Relaxed structures: IrGaS

In IrGaS, every Ga atom was replaced by Al or In. Each began in the structure of IrGaS, and the atoms and the lattice relaxed within its symmetry.

IrGaS (Pmn21), relaxed in AM05 (VASP):
{"group": "Pmn2_1", "cell": {"a": 2.88, "b": 5.436, "c": 6.09}, "sites": [["Ga", "2a", 0, 0.0769, 0.9998], ["Ir", "2a", 0, 0.2821, 0.3573], ["S", "2a", 0, 0.4186, 0.7333]]}

IrGaS (Pmn21), relaxed in SOGGA (VASP):
{"group": "Pmn2_1", "cell": {"a": 2.866, "b": 5.427, "c": 6.073}, "sites": [["Ga", "2a", 0, 0.0775, 0.9995], ["Ir", "2a", 0, 0.2824, 0.3579], ["S", "2a", 0, 0.4174, 0.7331]]}

IrGaS (Pmn21), relaxed in MS2 (VASP):
{"group": "Pmn2_1", "cell": {"a": 2.893, "b": 5.439, "c": 6.115}, "sites": [["Ga", "2a", 0, 0.0755, 0.0009], ["Ir", "2a", 0, 0.2791, 0.355], ["S", "2a", 0, 0.4195, 0.7346]]}

IrAlS (Pmn21), relaxed in AM05 (VASP):
{"group": "Pmn2_1", "cell": {"a": 2.88, "b": 5.431, "c": 6.093}, "sites": [["Al", "2a", 0, 0.0801, 0.9962], ["Ir", "2a", 0, 0.2764, 0.3566], ["S", "2a", 0, 0.4184, 0.7377]]}

IrAlS (Pmn21), relaxed in SOGGA (VASP):
{"group": "Pmn2_1", "cell": {"a": 2.87, "b": 5.427, "c": 6.076}, "sites": [["Al", "2a", 0, 0.0801, 0.9962], ["Ir", "2a", 0, 0.2774, 0.3573], ["S", "2a", 0, 0.4175, 0.737]]}

IrAlS (Pmn21), relaxed in MS2 (VASP):
{"group": "Pmn2_1", "cell": {"a": 2.887, "b": 5.429, "c": 6.129}, "sites": [["Al", "2a", 0, 0.0827, 0.9948], ["Ir", "2a", 0, 0.2743, 0.3558], ["S", "2a", 0, 0.419, 0.74]]}

IrInS (Pmn21), relaxed in AM05 (VASP):
{"group": "Pmn2_1", "cell": {"a": 2.984, "b": 5.727, "c": 6.307}, "sites": [["In", "2a", 0, 0.0719, 0.0012], ["Ir", "2a", 0, 0.3032, 0.3622], ["S", "2a", 0, 0.4297, 0.7271]]}

IrInS (Pmn21), relaxed in SOGGA (VASP):
{"group": "Pmn2_1", "cell": {"a": 2.967, "b": 5.717, "c": 6.285}, "sites": [["In", "2a", 0, 0.0728, 0.0007], ["Ir", "2a", 0, 0.3034, 0.3629], ["S", "2a", 0, 0.4283, 0.7269]]}

IrInS (Pmn21), relaxed in MS2 (VASP):
{"group": "Pmn2_1", "cell": {"a": 2.991, "b": 5.732, "c": 6.348}, "sites": [["In", "2a", 0, 0.0713, 0.0017], ["Ir", "2a", 0, 0.3007, 0.3604], ["S", "2a", 0, 0.43, 0.7284]]}

IrAlS (Pmn21), held on the lattice of IrGaS, relaxed in AM05 (VASP):
{"group": "Pmn2_1", "cell": {"a": 2.88, "b": 5.436, "c": 6.09}, "sites": [["Al", "2a", 0, 0.08, 0.9961], ["Ir", "2a", 0, 0.2764, 0.3566], ["S", "2a", 0, 0.4186, 0.7378]]}

IrAlS (Pmn21), held on the lattice of IrGaS, relaxed in SOGGA (VASP):
{"group": "Pmn2_1", "cell": {"a": 2.867, "b": 5.427, "c": 6.073}, "sites": [["Al", "2a", 0, 0.0801, 0.9962], ["Ir", "2a", 0, 0.2773, 0.3574], ["S", "2a", 0, 0.4174, 0.7369]]}

IrAlS (Pmn21), held on the lattice of IrGaS, relaxed in MS2 (VASP):
{"group": "Pmn2_1", "cell": {"a": 2.893, "b": 5.438, "c": 6.114}, "sites": [["Al", "2a", 0, 0.0824, 0.9944], ["Ir", "2a", 0, 0.2744, 0.356], ["S", "2a", 0, 0.4195, 0.7401]]}
